Relaxed structures: GaAl3As4

One point defect at a time was put into GaAl3As4: Al-on-As antisite (site 1 of 8); As vacancy (site 3 of 8); As interstitial. The perfect cell has 32 atoms. Its lattice was held, and the atoms relaxed.

GaAl3As4 (Cm), relaxed in r2SCAN+D4:
{"group": "Cm", "cell": {"a": 26.213, "b": 4.004, "c": 6.923, "beta": 94.99}, "sites": [["Al", "2a", 0.0001, 0.5, 0.4998], ["Al", "2a", 0.125, 0.5, 0.8751], ["Al", "2a", 0.1252, 0, 0.3751], ["Al", "2a", 0.2499, 0, 0.7492], ["Al", "2a", 0.3749, 0.5, 0.6242], ["Al", "2a", 0.4999, 0.5, 0.0004], ["As", "2a", 0.0311, 0.5, 0.844], ["As", "2a", 0.0314, 0, 0.3439], ["As", "2a", 0.1562, 0, 0.7191], ["As", "2a", 0.1563, 0.5, 0.2188], ["As", "2a", 0.2812, 0.5, 0.5941], ["As", "2a", 0.2812, 0, 0.0933], ["As", "2a", 0.4062, 0.5, 0.9684], ["As", "2a", 0.4063, 0, 0.4692], ["Ga", "2a", 0.2501, 0.5, 0.2501], ["Ga", "2a", 0.3749, 0, 0.1254]]}

A neutral Al-on-As antisite (site 1 of 8) in GaAl3As4 (Cm), 32-atom cell, spin-polarized, relaxed in r2SCAN:
32
Lattice="-0.6116 4.0168 6.924 0.6116 4.0168 -6.924 -13.1502 -2.0084 0" pbc="T T T"
Ga -6.132 4.009 -5.19
As -11.91 1.996 -4.531
Al -9.456 2.002 -4.332
As -2.133 2.013 -3.675
Al 0.297 2.01 -3.46
As -5.507 4.014 -2.815
Al -3.071 4.013 -2.605
As -8.822 1.98 -1.969
Al -6.402 1.99 -1.755
As -12.224 0.001 -1.084
Al -12.134 4.017 -1.062
Al -9.761 -0.001 -0.871
Al -9.647 4.018 -0.875
As -2.503 0.024 -0.198
As -2.518 3.994 -0.207
Al -0.089 0.058 0.039
Al -0.098 3.96 0.033
As -5.886 2.01 0.642
As -5.818 6.025 0.652
Ga -3.477 2.007 0.865
Ga -3.383 6.027 0.877
As -9.187 -0.004 1.512
As -9.137 4.021 1.526
Ga -6.714 4.026 1.766
As -12.521 2.021 2.391
Al -10.058 2.015 2.595
As -2.793 2.002 3.218
Al -0.371 2.006 3.383
As -6.055 4.018 4.121
Al -3.639 4.019 4.326
As -9.419 2.036 4.962
Al -6.993 2.026 5.182

A neutral Al-on-As antisite (site 1 of 8) in GaAl3As4 (Cm), 32-atom cell, spin-polarized, relaxed in PBEsol:
32
Lattice="-0.6065 4.0147 6.9154 0.6065 4.0147 -6.9154 -13.1402 -2.0073 -0.0088" pbc="T T T"
Ga -6.132 4.006 -5.188
As -11.903 1.996 -4.536
Al -9.453 2.001 -4.333
As -2.133 2.013 -3.676
Al 0.297 2.009 -3.457
As -5.507 4.012 -2.818
Al -3.07 4.011 -2.603
As -8.817 1.979 -1.972
Al -6.396 1.987 -1.757
As -12.217 0.001 -1.091
Al -12.121 4.015 -1.068
Al -9.756 -0.001 -0.875
Al -9.636 4.017 -0.879
As -2.505 0.025 -0.196
As -2.522 3.99 -0.206
Al -0.09 0.054 0.035
Al -0.1 3.963 0.029
As -5.89 2.011 0.64
As -5.813 6.021 0.651
Ga -3.482 2.005 0.859
Ga -3.381 6.024 0.873
As -9.177 -0.004 1.505
As -9.125 4.019 1.518
Ga -6.706 4.025 1.764
As -12.509 2.018 2.377
Al -10.049 2.014 2.584
As -2.79 1.999 3.205
Al -0.37 2.005 3.386
As -6.04 4.016 4.113
Al -3.623 4.015 4.32
As -9.407 2.037 4.95
Al -6.981 2.026 5.172

A neutral Al-on-As antisite (site 1 of 8) in GaAl3As4 (Cm), 32-atom cell, spin-polarized, relaxed in r2SCAN+D4:
32
Lattice="-0.6057 4.0039 6.8961 0.6057 4.0039 -6.8961 -13.1064 -2.0019 -0.0074" pbc="T T T"
Ga -6.115 3.996 -5.172
As -11.872 1.99 -4.521
Al -9.427 1.996 -4.32
As -2.128 2.007 -3.662
Al 0.295 2.004 -3.447
As -5.491 4.001 -2.807
Al -3.063 4 -2.596
As -8.794 1.974 -1.966
Al -6.381 1.983 -1.752
As -12.184 0.001 -1.087
Al -12.092 4.004 -1.064
Al -9.729 -0.001 -0.872
Al -9.613 4.005 -0.876
As -2.496 0.023 -0.198
As -2.511 3.981 -0.208
Al -0.09 0.057 0.037
Al -0.098 3.949 0.032
As -5.867 2.004 0.637
As -5.798 6.005 0.647
Ga -3.466 2 0.859
Ga -3.372 6.008 0.872
As -9.155 -0.004 1.501
As -9.104 4.008 1.516
Ga -6.689 4.013 1.756
As -12.477 2.015 2.374
Al -10.023 2.008 2.579
As -2.782 1.996 3.203
Al -0.369 2 3.371
As -6.032 4.005 4.102
Al -3.623 4.006 4.307
As -9.384 2.03 4.937
Al -6.967 2.019 5.157

A neutral As vacancy (site 3 of 8) in GaAl3As4 (Cm), 32-atom cell, relaxed in r2SCAN:
31
Lattice="-0.6116 4.0168 6.924 0.6116 4.0168 -6.924 -13.1502 -2.0084 0" pbc="T T T"
Ga -6.612 3.769 -5.084
As -11.711 2.11 -4.584
Al -9.15 2.217 -4.418
As -2.091 2.032 -3.683
Al -12.755 0.099 -3.517
As -5.563 3.968 -2.793
Al -3.1 4.007 -2.615
As -8.815 2.059 -1.965
Al -6.386 6.001 -1.716
Al -6.382 1.969 -1.639
As -12.24 0.039 -1.098
As -12.244 4.03 -1.09
Al -9.795 0.067 -0.971
Al -9.787 4.03 -0.868
As -2.433 -0.011 -0.204
As -2.541 3.979 -0.204
Al -13.125 -1.983 0.009
Al -0.062 4.039 -0.015
As -5.871 5.99 0.679
As -5.947 1.78 0.764
Ga -3.46 1.934 0.905
Ga -3.406 6.031 0.881
As -9.115 4.065 1.494
Ga -6.667 3.914 1.713
As -12.532 2.041 2.354
Al -10.093 2.119 2.582
As -2.734 1.992 3.256
Al -13.423 0.01 3.437
As -6.088 4 4.122
Al -3.633 4.022 4.324
As -9.464 2.028 4.969

A neutral As vacancy (site 3 of 8) in GaAl3As4 (Cm), 32-atom cell, relaxed in PBEsol:
31
Lattice="-0.6065 4.0147 6.9154 0.6065 4.0147 -6.9154 -13.1402 -2.0073 -0.0088" pbc="T T T"
Ga -6.644 3.77 -5.084
As -11.68 2.115 -4.59
Al -9.124 2.25 -4.435
As -2.076 2.033 -3.681
Al -12.724 0.105 -3.526
As -5.57 3.966 -2.805
Al -3.103 4.003 -2.618
As -8.81 2.057 -1.976
Al -6.379 6.002 -1.717
Al -6.377 1.969 -1.635
As -12.233 0.038 -1.103
As -12.24 4.024 -1.095
Al -9.783 0.065 -0.959
Al -9.779 4.023 -0.866
As -2.435 -0.011 -0.201
As -2.563 3.975 -0.202
Al -13.115 -1.983 0.004
Al -0.077 4.035 -0.015
As -5.877 5.996 0.682
As -5.955 1.763 0.771
Ga -3.467 1.928 0.906
Ga -3.41 6.032 0.883
As -9.107 4.069 1.496
Ga -6.663 3.91 1.702
As -12.513 2.035 2.34
Al -10.063 2.085 2.555
As -2.729 1.99 3.25
Al -13.408 0.007 3.422
As -6.078 4.003 4.106
Al -3.622 4.023 4.316
As -9.453 2.023 4.955

A neutral As vacancy (site 3 of 8) in GaAl3As4 (Cm), 32-atom cell, relaxed in r2SCAN+D4:
31
Lattice="-0.6057 4.0039 6.8961 0.6057 4.0039 -6.8961 -13.1064 -2.0019 -0.0074" pbc="T T T"
Ga -6.607 3.751 -5.065
As -11.664 2.109 -4.575
Al -9.111 2.223 -4.412
As -2.079 2.026 -3.67
Al -12.705 0.104 -3.512
As -5.548 3.954 -2.787
Al -3.092 3.993 -2.608
As -8.787 2.053 -1.964
Al -6.366 5.982 -1.712
Al -6.363 1.961 -1.634
As -12.199 0.04 -1.1
As -12.206 4.017 -1.092
Al -9.761 0.07 -0.958
Al -9.754 4.018 -0.87
As -2.426 -0.011 -0.204
As -2.541 3.964 -0.203
Al -13.081 -1.975 0.002
Al -0.068 4.026 -0.016
As -5.854 5.971 0.675
As -5.935 1.766 0.762
Ga -3.455 1.924 0.901
Ga -3.396 6.012 0.877
As -9.084 4.054 1.484
Ga -6.645 3.899 1.702
As -12.486 2.034 2.336
Al -10.051 2.101 2.556
As -2.722 1.984 3.242
Al -13.376 0.011 3.414
As -6.063 3.987 4.101
Al -3.616 4.01 4.304
As -9.43 2.024 4.942

A neutral As interstitial in GaAl3As4 (Cm), 32-atom cell, spin-polarized, relaxed in r2SCAN:
33
Lattice="-0.6116 4.0168 6.924 0.6116 4.0168 -6.924 -13.1502 -2.0084 0" pbc="T T T"
Ga -6.054 4.002 -5.196
As -11.825 1.767 -4.668
Al -9.403 1.936 -4.383
As -2.116 2.06 -3.678
Al -12.135 3.819 -3.489
As -5.572 3.98 -2.78
Al -3.134 3.961 -2.551
As -8.977 1.982 -1.977
Al -6.591 2.039 -1.739
As -12.195 -0.104 -1.121
As -12.013 3.909 -1.005
Al -9.758 -0.052 -0.874
Al -9.622 4.006 -0.798
As -2.433 0.025 -0.193
As -2.368 4.048 -0.205
Al -13.132 5.922 -0.112
Al -13.046 1.906 -0.029
As -5.866 2.019 0.583
As -5.733 6.029 0.643
Ga -3.428 2.028 0.736
Ga -3.324 6.058 0.879
As -9.107 -0.049 1.493
As -8.966 4.016 1.53
Ga -6.574 4.038 1.777
As -12.255 1.959 2.296
Al -9.861 2.017 2.565
As -3.612 2.019 3.144
Al -13.421 3.832 3.44
As -1.577 2.927 3.888
As -6.193 4.118 4.187
Al -3.779 4.155 4.385
As -9.409 1.988 4.976
Al -6.982 2.03 5.197

A neutral As interstitial in GaAl3As4 (Cm), 32-atom cell, spin-polarized, relaxed in PBEsol (doubtful):
33
Lattice="-0.6065 4.0147 6.9154 0.6065 4.0147 -6.9154 -13.1402 -2.0073 -0.0088" pbc="T T T"
Ga -6.048 4.008 -5.201
As -11.862 1.672 -4.661
Al -9.439 1.924 -4.391
As -2.137 2.099 -3.69
Al -12.138 3.724 -3.461
As -5.544 4.011 -2.795
Al -3.101 4.036 -2.571
As -8.984 1.985 -1.99
Al -6.595 2.084 -1.731
As -12.187 -0.141 -1.14
As -11.994 3.869 -0.982
Al -9.752 -0.053 -0.883
Al -9.605 3.997 -0.787
As -2.428 0.039 -0.217
As -2.356 4.082 -0.224
Al -13.042 1.862 -0.05
Al -13.126 5.887 -0.124
As -5.847 2.031 0.591
As -5.732 6.03 0.635
Ga -3.4 2.06 0.711
Ga -3.327 6.074 0.857
As -9.095 -0.072 1.481
As -8.953 4.006 1.54
Ga -6.56 4.043 1.783
As -12.249 1.864 2.269
Al -9.848 1.989 2.551
As -3.53 2.125 3.133
Al -0.321 5.703 3.438
As -1.487 3.039 3.948
As -6.222 4.138 4.193
Al -3.825 4.223 4.375
As -9.41 1.978 4.962
Al -6.985 2.036 5.185

A neutral As interstitial in GaAl3As4 (Cm), 32-atom cell, spin-polarized, relaxed in r2SCAN+D4:
33
Lattice="-0.6057 4.0039 6.8961 0.6057 4.0039 -6.8961 -13.1064 -2.0019 -0.0074" pbc="T T T"
Ga -6.036 3.99 -5.178
As -11.792 1.751 -4.659
Al -9.378 1.928 -4.373
As -2.11 2.058 -3.664
Al -12.093 3.798 -3.483
As -5.554 3.968 -2.772
Al -3.122 3.954 -2.543
As -8.953 1.976 -1.976
Al -6.576 2.037 -1.734
As -12.155 -0.106 -1.124
As -11.97 3.894 -1.007
Al -9.727 -0.052 -0.876
Al -9.588 3.994 -0.799
As -2.426 0.029 -0.193
As -2.358 4.04 -0.206
Al -13.091 5.9 -0.123
Al -13.003 1.898 -0.039
As -5.846 2.013 0.578
As -5.712 6.01 0.637
Ga -3.415 2.028 0.73
Ga -3.312 6.042 0.873
As -9.075 -0.051 1.481
As -8.931 4.003 1.52
Ga -6.547 4.026 1.769
As -12.212 1.945 2.277
Al -9.825 2.01 2.547
As -3.6 2.021 3.13
Al -13.378 3.809 3.418
As -1.565 2.915 3.883
As -6.174 4.109 4.171
Al -3.768 4.149 4.367
As -9.375 1.981 4.95
Al -6.956 2.024 5.172
